Relaxed structures: Sr2HfRuO6

The amount of N in Sr2HfRuO6 was varied, by putting it in place of one O atom (5-fold site) in cells of 20 and 10 atoms. In each cell the atoms and the lattice relaxed.

N substituting for O (5-fold site) in Sr2HfRuO6 (C2/m), 8.33% N, spin-polarized, relaxed in r2SCAN (VASP):
20
Lattice="2.8255 -4.8961 0 -2.813 1.64 -4.6578 8.5176 4.9155 0.0324" pbc="T T T"
O 2.737 -0.081 -3.622
O 1.299 2.411 -3.622
O 6.961 2.407 -3.603
O 5.567 4.823 -3.603
Sr 1.432 -2.437 -3.534
Sr 4.278 2.469 -3.505
O 5.508 -0.085 -3.267
O -0.135 -0.078 -3.238
Hf 1.415 0.816 -2.325
Hf 7.105 0.837 -2.312
O 3.018 1.742 -1.363
N 8.705 1.76 -1.287
Sr 4.246 -0.813 -1.129
Sr 7.097 4.096 -1.14
O 2.991 -3.143 -0.994
O 7.219 -0.759 -1.013
O 1.601 -0.733 -0.994
O 5.78 1.734 -1.013
Ru 9.879 2.438 -0.027
Ru 4.256 2.456 0.011

N substituting for O (5-fold site) in Sr2HfRuO6 (C2/m), 8.33% N, spin-polarized, relaxed in PBEsol (VASP) (doubtful):
20
Lattice="2.8186 -4.8841 0 -2.7801 1.651 -4.6297 8.4309 4.8654 -0.0048" pbc="T T T"
Sr 1.444 -2.422 -3.553
O 2.71 -0.089 -3.642
O 1.279 2.391 -3.642
O 6.92 2.392 -3.579
O 5.534 4.795 -3.579
Sr 4.242 2.448 -3.484
O -0.149 -0.086 -3.276
O 5.465 -0.101 -3.246
Hf 1.416 0.817 -2.33
Hf 7.043 0.809 -2.32
O 2.997 1.73 -1.388
N 8.642 1.732 -1.276
Sr 7.045 4.066 -1.16
Sr 4.194 -0.835 -1.134
O 2.965 -3.151 -1.02
O 7.196 -0.76 -1.003
O 1.573 -0.74 -1.02
O 5.761 1.727 -1.003
Ru 9.774 2.385 -0.061
Ru 4.228 2.44 -0.004

N substituting for O (5-fold site) in Sr2HfRuO6 (C2/m), 16.7% N, spin-polarized, relaxed in r2SCAN (VASP):
10
Lattice="-2.8658 -4.9207 -0.0376 -5.6944 -0.0194 -0.0376 -2.8391 1.6284 -4.6758" pbc="T T T"
O -7.26 -2.535 -3.688
O -8.656 -0.117 -3.688
Sr -9.973 -2.489 -3.64
O -5.85 -0.109 -3.284
Hf -4.297 0.787 -2.382
N -5.503 -3.176 -1.358
Sr -1.453 -0.838 -1.182
O -2.712 -3.171 -1.036
O -4.103 -0.762 -1.036
Ru -4.337 -2.503 -0.105

N substituting for O (5-fold site) in Sr2HfRuO6 (C2/m), 16.7% N, spin-polarized, relaxed in PBEsol (VASP) (doubtful):
10
Lattice="-2.8089 -4.8841 0.0002 -5.6342 0.0116 0.0002 -2.7873 1.6546 -4.6366" pbc="T T T"
O -7.146 -2.472 -3.601
Sr -9.831 -2.41 -3.551
O -8.541 -0.054 -3.601
O -5.797 -0.082 -3.258
Hf -4.233 0.82 -2.341
N -5.407 -3.12 -1.29
Sr -1.425 -0.822 -1.156
O -2.651 -3.144 -1.001
O -4.049 -0.722 -1.001
Ru -4.275 -2.467 -0.064
